Monoclinic LiSr3CaGaAs4 from first principles

This crystal was derived from LiCa4GaAs4 (Cm; itself made from Ba2CdAs2 by substitution) by replacing 75% of the Ca by Sr in an ordered pattern.

How was it computed?
Our DFT code relaxed the cell in PBE, with our DFT code's soft PAW datasets, plane waves to 420 eV, Gaussian smearing of 0.02 eV. That geometry also served for the hybrid HSE06@PBE (GPAW). A copy was also relaxed with the machine-learned potential PET-OMat-S.

Computing times, on virtual CPUs of a shared Intel Xeon (Granite Rapids) server
Method | k-points | One run
PBE (our DFT code) | 6×3×6 | 62 s on 1 CPU
HSE06@PBE (GPAW) | 3×2×3 | not given
PET-OMat-S | n/a | under 1 s on 1 CPU
One run is the wall time to compute the 10-atom cell from scratch, at fixed geometry with those k-points, plus any analysis of its bands, orbitals and charges, which differs between methods.

Where are the atoms?
data_LiSr3CaGaAs4
_symmetry_space_group_name_H-M 'Cm'
_symmetry_Int_Tables_number 8
_cell_length_a 16.623
_cell_length_b 4.361
_cell_length_c 7.51
_cell_angle_alpha 90
_cell_angle_beta 90.19
_cell_angle_gamma 90
loop_
_atom_site_label
_atom_site_fract_x
_atom_site_fract_y
_atom_site_fract_z
Li1 0.0973 0 0.062
Sr1 0.2879 0 0.8967
Sr2 0.7009 0 0.3956
Sr3 0.4751 0 0.218
Ca1 0.5353 0 0.7438
Ga1 0.9134 0 0.5879
As1 0.0573 0 0.4557
As2 0.9334 0 0.9227
As3 0.335 0 0.487
As4 0.6645 0 0.9987

What does the calculation predict?
Property | PBE | HSE06@PBE | PET-OMat-S
Band gap (eV) | 0.15 | 0.68 | n/a
Formation energy (eV/atom) | −1.011 | n/a | −0.999
Volume per atom (Å³) | 27.22 | n/a | 27.34
Bulk modulus (GPa) | n/a | n/a | 37

The PBE gap is so narrow that the bands may be crossed or inverted.

What is known of its stability?
At 0 K, PET-OMat-S finds no imaginary vibration in a supercell of 20 atoms. Its PBE energy of mixing from LiCa4GaAs4 and LiSr4GaAs4 in the Cm structure is −13 meV/atom.